Computed properties of Nd2BiSb3O8I2 (I4mm)

Nd2BiSb3O8I2 was derived from NdBi2O4I (P4/mmm) by replacing 75% of the Bi by Sb in an ordered pattern.

Method
VASP relaxed the cell in PBEsol, with PBE PAW potentials (O, Sb, I, Nd, Bi_d), a 520 eV cutoff, Gaussian smearing of 0.1 eV. A copy was also relaxed with the machine-learned potential SevenNet-0.

Computing times, on virtual CPUs of a shared Intel Xeon server
Method | k-points | One run
PBEsol (VASP) | 5×5×5 | 6 min on 16 CPUs
HSE06 (VASP) | 3×3×3 | 25 min on 16 CPUs
SevenNet-0 | n/a | under 1 s on 1 CPU
One run is the wall time to compute the 16-atom cell from scratch, at fixed geometry with those k-points, plus any analysis of its bands, orbitals and charges, which differs between methods.

PBEsol often misses the gap of magnetic compounds like this one. The formation energy's elemental references include the I2 molecule. PBEsol: Without U the 4f levels lie too near the Fermi level. The spins were started parallel, and another order may lie lower.

Structure
The crystal is tetragonal (I4mm). Its primitive cell in fractional coordinates:
a, b, c = 5.477, 5.477, 10.161 Å; α, β, γ = 105.64°, 105.64°, 90°
O 0.3207 0.8207 0.1524
O 0.8317 0.3317 0.1524
O 0.6721 0.1721 0.8442
O 0.1721 0.6721 0.8442
O 0.8317 0.8207 0.1524
O 0.3207 0.3317 0.1524
O 0.1721 0.1721 0.8442
O 0.6721 0.6721 0.8442
I 0.2496 0.2496 0.4991
I 0.7496 0.7496 0.4991
Nd 0.0007 0.0007 0.0013
Nd 0.5007 0.5007 0.0013
Sb 0.1293 0.6293 0.2585
Sb 0.3688 0.8688 0.7377
Sb 0.8701 0.3701 0.7402
Bi 0.6381 0.1381 0.2761

Stability
At 0 K, SevenNet-0 finds no imaginary vibration in a supercell of 64 atoms. Its PBEsol energy of mixing from NdBi2O4I and NdSb2O4I in the P4/mmm structure is −8 meV/atom.

Properties
Property | PBEsol | SevenNet-0
Formation energy (eV/atom) | −1.998 | −1.949
Spin moment per atom (μB) | 0.37 | n/a
Volume per atom (Å³) | 17.61 | 18.73
Bulk modulus (GPa) | n/a | 51

It has no band gap in PBEsol.